Relaxed structures: CaAlSi

The outermost plane of Ca on both faces of a (11-20) film of CaAlSi was replaced by Mg, Sr or Ba. The film has 15 atoms in its cell. They relaxed, at the in-plane lattice that an earlier step gave it.

A (11-20) film of CaAlSi, about 10 Å thick (on the ordered crystal's own axes), relaxed in PBE (GPAW):
15
Lattice="4.3773 0 0 0 7.2979 0 0 0 21.4166" pbc="T T F"
Al 2.189 6.097 6.286
Si 2.189 1.28 6.44
Ca 0 3.491 6.358
Ca 0 0.007 8.499
Si 2.189 4.913 8.537
Al 2.189 2.429 8.562
Si 2.189 1.249 10.708
Ca 0 3.672 10.708
Al 2.189 6.082 10.708
Ca 0 0.007 12.918
Al 2.189 2.429 12.855
Si 2.189 4.913 12.88
Si 2.189 1.28 14.976
Ca 0 3.491 15.059
Al 2.189 6.097 15.131

A (11-20) film of CaAlSi, about 10 Å thick (on the ordered crystal's own axes), with Mg for the outermost Ca, relaxed in PBE (GPAW):
15
Lattice="4.3773 0 0 0 7.2979 0 0 0 21.8446" pbc="T T F"
Al 2.189 6.08 6.529
Si 2.189 1.349 6.614
Mg 0 3.125 6.753
Ca 0 0.068 8.724
Al 2.189 2.498 8.767
Si 2.189 4.973 8.777
Si 2.189 1.332 10.922
Ca 0 3.754 10.922
Al 2.189 6.164 10.922
Ca 0 0.068 13.121
Al 2.189 2.498 13.078
Si 2.189 4.973 13.068
Mg 0 3.125 15.092
Si 2.189 1.349 15.231
Al 2.189 6.08 15.316

A (11-20) film of CaAlSi, about 10 Å thick (on the ordered crystal's own axes), with Sr for the outermost Ca, relaxed in PBE (GPAW):
15
Lattice="4.3773 0 0 0 7.2979 0 0 0 21.8446" pbc="T T F"
Sr 0 3.502 6.357
Al 2.189 6.108 6.503
Si 2.189 1.24 6.68
Ca 0 0.004 8.732
Al 2.189 2.438 8.779
Si 2.189 4.917 8.757
Si 2.189 1.253 10.922
Ca 0 3.679 10.922
Al 2.189 6.086 10.922
Ca 0 0.004 13.112
Al 2.189 2.438 13.066
Si 2.189 4.917 13.088
Si 2.189 1.24 15.164
Al 2.189 6.108 15.342
Sr 0 3.502 15.487

A (11-20) film of CaAlSi, about 10 Å thick (on the ordered crystal's own axes), with Ba for the outermost Ca, relaxed in PBE (GPAW):
15
Lattice="4.3773 0 0 0 7.2979 0 0 0 21.8446" pbc="T T F"
Ba 0 3.491 6.153
Al 2.189 6.12 6.535
Si 2.189 1.212 6.712
Ca 0 0.008 8.763
Al 2.189 2.452 8.785
Si 2.189 4.916 8.764
Si 2.189 1.258 10.922
Ca 0 3.686 10.922
Al 2.189 6.093 10.922
Ca 0 0.008 13.082
Al 2.189 2.452 13.059
Si 2.189 4.916 13.08
Si 2.189 1.212 15.132
Al 2.189 6.12 15.31
Ba 0 3.491 15.692
